Relaxed structures: Ta6Ru5Rh

The outermost plane of Ru on both faces of a (100) film of Ta6Ru5Rh was replaced by Mn, Fe or Co. The film has 24 atoms in its cell. They relaxed, at the in-plane lattice that an earlier step gave it.

A (100) film of Ta6Ru5Rh, about 12 Å thick ({110} on the underlying tetragonal axes), relaxed in PBEsol:
24
Lattice="4.2821 0 0 0 6.9718 0 0 0 23.7183" pbc="T T F"
Ta 2.141 1.725 6.594
Ru 0 3.362 6.726
Ta 2.141 4.971 6.734
Ru 0 0.236 6.816
Ta 0 5.247 8.573
Rh 2.141 0.151 8.74
Ru 2.141 3.342 8.719
Ta 0 1.764 8.892
Ta 2.141 5.197 10.684
Ru 0 3.665 10.839
Ru 0 6.791 10.798
Ta 2.141 1.727 10.973
Ta 0 1.756 12.746
Ru 2.141 3.663 12.92
Ru 2.141 6.789 12.879
Ta 0 5.257 13.034
Ta 2.141 1.719 14.827
Ru 0 0.141 15
Rh 0 3.332 14.978
Ta 2.141 5.208 15.145
Ru 2.141 3.247 16.902
Ru 2.141 0.121 16.993
Ta 0 5.484 16.984
Ta 0 1.758 17.124

A (100) film of Ta6Ru5Rh, about 12 Å thick ({110} on the underlying tetragonal axes), with Mn for the outermost Ru, spin-polarized, relaxed in PBEsol:
24
Lattice="4.2821 0 0 0 6.9718 0 0 0 23.5277" pbc="T T F"
Ta 2.141 1.88 6.539
Ta 2.141 4.863 6.64
Mn 0 0.212 6.693
Mn 0 3.28 6.727
Ta 0 5.198 8.463
Rh 2.141 0.142 8.565
Ru 2.141 3.379 8.673
Ta 0 1.788 8.82
Ta 2.141 5.216 10.604
Ru 0 6.778 10.683
Ru 0 3.667 10.751
Ta 2.141 1.718 10.875
Ta 0 1.765 12.653
Ru 2.141 3.676 12.845
Ru 2.141 6.788 12.776
Ta 0 5.238 12.923
Ta 2.141 1.695 14.708
Ru 0 0.104 14.854
Rh 0 3.34 14.963
Ta 2.141 5.257 15.065
Mn 2.141 0.203 16.8
Mn 2.141 3.271 16.835
Ta 0 5.592 16.888
Ta 0 1.603 16.988

A (100) film of Ta6Ru5Rh, about 12 Å thick ({110} on the underlying tetragonal axes), with Fe for the outermost Ru, spin-polarized, relaxed in PBEsol:
24
Lattice="4.2821 0 0 0 6.9718 0 0 0 23.5277" pbc="T T F"
Ta 2.141 1.739 6.586
Ta 2.141 4.826 6.629
Fe 0 3.291 6.757
Fe 0 0.349 6.871
Ta 0 5.286 8.417
Rh 2.141 0.079 8.61
Ru 2.141 3.383 8.641
Ta 0 1.78 8.806
Ta 2.141 5.206 10.613
Ru 0 3.681 10.74
Ru 0 6.787 10.695
Ta 2.141 1.709 10.876
Ta 0 1.773 12.652
Ru 2.141 3.667 12.833
Ru 2.141 6.773 12.787
Ta 0 5.248 12.915
Ta 2.141 1.702 14.721
Ru 0 0.1 14.887
Rh 0 3.404 14.918
Ta 2.141 5.169 15.111
Fe 2.141 3.134 16.657
Fe 2.141 0.192 16.771
Ta 0 1.744 16.942
Ta 0 5.629 16.899

A (100) film of Ta6Ru5Rh, about 12 Å thick ({110} on the underlying tetragonal axes), with Co for the outermost Ru, relaxed in PBEsol:
24
Lattice="4.2821 0 0 0 6.9718 0 0 0 23.5277" pbc="T T F"
Ta 2.141 1.725 6.581
Ta 2.141 4.878 6.682
Co 0 3.293 6.813
Co 0 0.401 6.9
Ta 0 5.307 8.42
Rh 2.141 0.135 8.603
Ru 2.141 3.355 8.624
Ta 0 1.78 8.844
Ta 2.141 5.201 10.591
Ru 0 3.691 10.745
Ru 0 6.776 10.7
Ta 2.141 1.719 10.893
Ta 0 1.764 12.635
Ru 2.141 3.679 12.827
Ru 2.141 6.764 12.782
Ta 0 5.253 12.937
Ta 2.141 1.703 14.684
Ru 0 0.128 14.904
Rh 0 3.348 14.925
Ta 2.141 5.148 15.108
Co 2.141 3.082 16.627
Co 2.141 0.19 16.715
Ta 0 5.577 16.845
Ta 0 1.757 16.947
